Relaxed structures: LiGaSSe

In LiGaSSe, one Ga atom in 8 was replaced by Zn, Hg or Pb. All runs used one cell of 32 atoms, in which the atoms and the lattice relaxed.

Zn substituting for Ga in LiGaSSe (Pmn21), 1 in 8, spin-polarized, relaxed in PBEsol (GPAW):
32
Lattice="-7.554 0.0049 -5.5173 7.554 0.0049 -5.5173 0 -8.2841 -5.5101" pbc="T T T"
Li 0 -7.116 -14.552
Se -1.893 -7.168 -12.956
Se 1.893 -7.168 -12.956
Ga -1.92 -5.161 -11.817
Ga 1.92 -5.161 -11.817
S -3.798 -5.047 -10.354
S 0 -5.034 -10.392
S 3.798 -5.047 -10.354
Se 0 -1.091 -10.195
Ga 0 -3.102 -9.063
Li -3.781 -7.168 -9.031
Li 3.781 -7.168 -9.031
Li 0 -7.13 -9.028
Ga -3.808 -3.109 -9.009
Ga 3.808 -3.109 -9.009
S -5.648 -3.233 -7.576
S -1.877 -3.249 -7.617
S 1.877 -3.249 -7.617
S 5.648 -3.233 -7.576
Se -1.897 -7.183 -7.445
Se 1.897 -7.183 -7.445
Ga -1.848 -5.2 -6.267
Ga 1.848 -5.2 -6.267
Li -5.628 -1.12 -6.257
Li -1.788 -1.109 -6.287
Li 1.788 -1.109 -6.287
Li 5.628 -1.12 -6.257
S 0 -5.022 -4.843
Se -3.69 -1.122 -4.672
Se 3.69 -1.122 -4.672
Se 0 -1.06 -4.588
Zn 0 -3.099 -3.476

Hg substituting for Ga in LiGaSSe (Pmn21), 1 in 8, spin-polarized, relaxed in PBEsol (GPAW):
32
Lattice="-7.6033 0.0016 -5.5648 7.6033 0.0016 -5.5648 0 -8.2926 -5.5627" pbc="T T T"
Li 0 -7.108 -14.676
Se -1.903 -7.161 -13.078
Se 1.903 -7.161 -13.078
Ga -1.949 -5.176 -11.894
Ga 1.949 -5.176 -11.894
S 0 -5.041 -10.495
S -3.847 -5.099 -10.443
S 3.847 -5.099 -10.443
Se 0 -1.104 -10.253
Li -3.801 -7.201 -9.105
Li 3.801 -7.201 -9.105
Li 0 -7.085 -9.063
Ga -3.817 -3.178 -9.07
Ga 3.817 -3.178 -9.07
Ga 0 -3.125 -9.138
S -1.877 -3.329 -7.703
S 1.877 -3.329 -7.703
Se -1.927 -7.252 -7.505
Se 1.927 -7.252 -7.505
S -5.572 -3.219 -7.546
S 5.572 -3.219 -7.546
Li -1.969 -1.157 -6.46
Li 1.969 -1.157 -6.46
Ga -1.838 -5.269 -6.32
Ga 1.838 -5.269 -6.32
Li -5.625 -1.127 -6.205
Li 5.625 -1.127 -6.205
Se 0 -0.727 -5.023
S 0 -5.049 -4.921
Se -3.679 -1.164 -4.649
Se 3.679 -1.164 -4.649
Hg 0 -2.726 -3.549

Pb substituting for Ga in LiGaSSe (Pmn21), 1 in 8, spin-polarized, relaxed in PBEsol (GPAW):
32
Lattice="-7.826 0.0469 -5.4991 7.826 0.0469 -5.4991 0 -8.2093 -5.4294" pbc="T T T"
Li 0 -6.955 -14.499
Se -1.945 -7.023 -12.968
Se 1.945 -7.023 -12.968
Ga -2.019 -5.087 -11.716
Ga 2.019 -5.087 -11.716
S 0 -4.945 -10.371
S -3.96 -5.064 -10.283
S 3.96 -5.064 -10.283
Se 0 -1.057 -10.209
Ga 0 -3.034 -9.017
Li -3.857 -7.124 -8.857
Li 3.857 -7.124 -8.857
Li 0 -6.959 -8.929
Ga -3.863 -3.156 -8.922
Ga 3.863 -3.156 -8.922
S -1.901 -3.261 -7.589
S 1.901 -3.261 -7.589
Se -1.925 -7.194 -7.35
Se 1.925 -7.194 -7.35
S -5.587 -3.141 -7.358
S 5.587 -3.141 -7.358
Li -2.127 -1.074 -6.382
Li 2.127 -1.074 -6.382
Ga -1.889 -5.192 -6.204
Ga 1.889 -5.192 -6.204
Li -5.7 -1.036 -5.989
Li 5.7 -1.036 -5.989
Se 0 -0.506 -5.297
S 0 -4.881 -4.823
Se -3.739 -1.177 -4.508
Se 3.739 -1.177 -4.508
Pb 0 -2.449 -3.444
